Tetragonal Mn3GeO5 from first principles

The starting structure is that of Cd3SiO5 (P4/nmm), with Cd replaced by Mn, and Si replaced by Ge.

Method
VASP relaxed the atoms and the lattice in PBE+U, with PBE PAW potentials (O, Mn_pv, Ge_d), a 520 eV cutoff, Gaussian smearing of 0.05 eV, U = 3.9 eV on Mn d and 4×4×5 k-points along the computed cell's own vectors. r2SCAN was run once at that geometry, with no U, from the same starting spins. The spins are collinear and spin–orbit coupling is left out, so no moment has an orbital part. An atom's moment is the part within a sphere round it, so the atoms' moments needn't add up to the cell's. In a test, such moments on V to Ni lay typically 0.2 to 0.4 μB from measured ordered moments. In a test, a search of spin orders like the one below ended with antiparallel spins for three in four known antiferromagnets, and with parallel ones for seven in eight ferromagnets.

Computing times, on virtual CPUs of a shared server
Method | k-points | Work | Runs | Total CPU time
PBE+U (VASP) | 4×4×5 | 1 cell of 18 atoms, relaxed | 11 | 2.5 h
r2SCAN (VASP) | 4×4×5 | 1 cell of 18 atoms, fixed geometry | 1 | 31 min
A total includes any relaxation, mostly from another method's geometry, and further runs for band edges, spin states, other properties or references, whose cells and meshes can differ.

A machine-learned potential finds that the relaxed structure, once disturbed, distorts and gains about 16 meV per atom or more. The PBE+U formation energy is against the pure elements, each relaxed by the same method but with no U on Mn. It includes the fitted corrections of Wang et al. (2021) that the Materials Project uses: −0.687 eV for each O and −1.668 eV for each Mn. In a test on known compounds, such values lay typically 0.05 eV per atom from measured enthalpies, and over 0.18 in one case of ten. It doesn't show whether the crystal is stable against other compounds.

Results
Property | Method and value
Net spin moment of the 18-atom cell | PBE+U gives 0.00 μB, r2SCAN gives 0.00 μB
Formation energy | PBE+U gives −2.051 eV/atom
Volume | PBE+U gives 12.75 Å³ per atom

In PBE+U the state given has antiparallel spins that cancel, and a gap at the computed k-points. Its spins started with sizes of 5 μB on Mn. The crystal was first relaxed from a start with parallel spins, and two other patterns of signs were then tried at that geometry. The lower lay 20 meV per atom of Mn below the first state, so it was relaxed in its turn and is the one given. The first had parallel spins, with a net moment of 30.00 μB for this cell. An order that wasn't tried may lie lower. The relaxation kept the symmetry of the atoms and their starting spins. Any distortions of under 0.02 Å were then averaged out. The crystal started in the space group P4/nmm and ended in P-421m. That change may belong to this one state at 0 K, and need not be seen in a sample.

Structure
The crystal is tetragonal (P-421m). Its 18-atom cell in POSCAR format:
Mn3GeO5
1.0
6.8371 0 0
0 6.8371 0
0 0 4.9099
O Mn Ge
10 6 2
Direct
0 0.5 0.3408
0.5 0 0.6592
0.298 0.4908 0.7723
0.702 0.5092 0.7723
0.0092 0.202 0.7723
0.9908 0.798 0.7723
0.5092 0.298 0.2277
0.202 0.9908 0.2277
0.4908 0.702 0.2277
0.798 0.0092 0.2277
0 0.5 0.9317
0.5 0 0.0683
0.2879 0.2121 0.5332
0.2121 0.7121 0.4668
0.7879 0.2879 0.4668
0.7121 0.7879 0.5332
0 0 0
0.5 0.5 0

Spin moments in μB, in the same order of atoms:
PBE+U: 0.00 0.00 0.02 0.02 0.02 0.02 −0.02 −0.02 −0.02 −0.02 4.58 −4.58 4.61 −4.61 −4.61 4.61 0.00 0.00
r2SCAN: 0.00 0.00 0.03 0.03 0.03 0.03 −0.03 −0.03 −0.03 −0.03 4.47 −4.47 4.53 −4.53 −4.53 4.53 0.00 0.00